Monoclinic Lu4PdAuCu2 from first principles

Lu4PdAuCu2 was modelled from La2AuCu (Pmc21) by replacing La by Lu, then replacing 50% of the Au by Pd in an ordered pattern.

r2SCAN: meta-GGA DFT (our DFT code), gave the structure
HSE06: hybrid DFT (our DFT code), relaxed for itself
PBEsol: plane-wave DFT (our DFT code), relaxed for itself
PET-OMat-S: machine-learned potential, relaxed for itself

Computing times, on virtual CPUs of a shared AMD EPYC server
Method | k-points | One run
r2SCAN (our DFT code) | 9×7×6 | 4.4 min on 1 CPU
PBEsol (our DFT code) | 9×7×6 | 2.5 min on 1 CPU
rMS-RPBEl (VASP) | 9×7×6 | not given
r2SCAN+SOC (our DFT code) | 9×7×6 | 3.1 min on 12 CPUs
HSE06 (our DFT code) | 7×6×5 | 96 s on 8 CPUs
PET-OMat-S | n/a | under 1 s on 1 CPU
One run is the wall time to compute the 8-atom cell from scratch, at fixed geometry with those k-points, plus any analysis of its bands, orbitals and charges, which differs between methods.

HSE06 tends to make a metal's bands too wide and its moments too large, so a GGA is often nearer to measurement. The density of states is a broadened average over interpolated bands, and can be 20% or more from the value at the Fermi level itself.

Monoclinic, Pm (No. 6), with a = 5.373 Å, b = 4.451 Å, c = 6.945 Å, β = 90.6°
Cu 1a (0.393, 0, 0.358), 1a (0.605, 0, 0.856)
Lu 1a (0.111, 0, 0.008), 1a (0.894, 0, 0.500), 1b (0.392, 1/2, 0.633), 1b (0.606, 1/2, 0.138)
Pd 1b (0.108, 1/2, 0.285)
Au 1b (0.891, 1/2, 0.786)

Formation energy (eV/atom): r2SCAN gives −0.618, HSE06 gives −0.628, PBEsol gives −0.574, PET-OMat-S gives −0.634
Volume per atom (Å³): r2SCAN gives 20.76, HSE06 gives 21.47, PBEsol gives 20.25, PET-OMat-S gives 20.98
Bulk modulus (GPa): r2SCAN gives 91, PBEsol gives 93, PET-OMat-S gives 86
Density of states within 0.4 eV of E_F (states/eV per atom): r2SCAN gives 0.62, HSE06 gives 0.53, PBEsol gives 0.65
Shear modulus (GPa): r2SCAN gives 31, PBEsol gives 32, PET-OMat-S gives 30
Debye temperature from elasticity (K): r2SCAN gives 201, PBEsol gives 205, PET-OMat-S gives 198

It has no band gap in r2SCAN. It has none in HSE06 either.

At 0 K, PBEsol finds no imaginary vibration at the zone centre.